Relaxed structures: HfSeTe

Sheets with different numbers of (001) layers were taken from layered HfSeTe, stacked as in the bulk. Indices refer to the conventional cell of the ordered crystal (Pm). Each sheet stands free in vacuum, and its atoms and in-plane lattice relaxed.

A sheet of HfSeTe (Pm), 1 layer, relaxed in r2SCAN+D3(BJ):
6
Lattice="3.8669 0 0 0 6.6911 0 0 0 16.6934" pbc="T T F"
Te 1.933 4.343 6.513
Se 0 1.012 6.851
Hf 0 3.234 8.334
Hf 1.933 6.579 8.334
Se 0 5.456 9.817
Te 1.933 2.125 10.154

A sheet of HfSeTe (Pm), 1 layer, relaxed in rVV10:
6
Lattice="3.8899 0 0 0 6.7497 0 0 0 16.6934" pbc="T T F"
Te 1.945 4.384 6.478
Se 0 1.024 6.817
Hf 0 3.262 8.334
Hf 1.945 6.637 8.334
Se 0 5.5 9.851
Te 1.945 2.14 10.189

A sheet of HfSeTe (Pm), 2 layers, relaxed in r2SCAN+D3(BJ):
12
Lattice="3.8701 0 0 0 6.6848 0 0 0 23.214" pbc="T T F"
Te 1.935 4.34 6.505
Se 0 1.016 6.841
Hf 0 3.238 8.333
Hf 1.935 6.576 8.317
Se 0 5.46 9.809
Te 1.935 2.124 10.139
Te 1.935 4.632 13.124
Se 0 1.244 13.402
Hf 1.935 0.212 14.909
Hf 0 3.441 14.913
Se 1.935 2.407 16.416
Te 0 5.711 16.705

A sheet of HfSeTe (Pm), 2 layers, relaxed in rVV10:
12
Lattice="3.8977 0 0 0 6.7462 0 0 0 23.214" pbc="T T F"
Te 1.949 4.386 6.471
Se 0 1.033 6.809
Hf 0 3.274 8.336
Hf 1.949 6.64 8.314
Se 0 5.513 9.846
Te 1.949 2.143 10.177
Te 1.949 4.674 13.088
Se 0 1.252 13.364
Hf 1.949 0.211 14.905
Hf 0 3.468 14.915
Se 1.949 2.424 16.45
Te 0 5.757 16.738
